Relaxed structures: CuO2

In CuO2, every Cu atom was replaced by Ag or Au. Each began in the structure of CuO2, and the atoms and the lattice relaxed within its symmetry.

CuO2 (Cmcm), unstable to distortion according to a learned potential, relaxed in PBE+D3(BJ) (VASP):
{"group": "Cmcm", "cell": {"a": 2.979, "b": 9.985, "c": 3.791}, "sites": [["Cu", "4c", 0, 0.1567, 0.25], ["O", "4c", 0, 0.2074, 0.75], ["O", "4c", 0, 0.4717, 0.75]]}

AuO2 (Cmcm), held on the lattice of CuO2, relaxed in PBE+D3(BJ) (VASP):
{"group": "Cmcm", "cell": {"a": 2.979, "b": 9.987, "c": 3.79}, "sites": [["Au", "4c", 0, 0.1235, 0.25], ["O", "4c", 0, 0.2495, 0.75], ["O", "4c", 0, 0.493, 0.25]]}
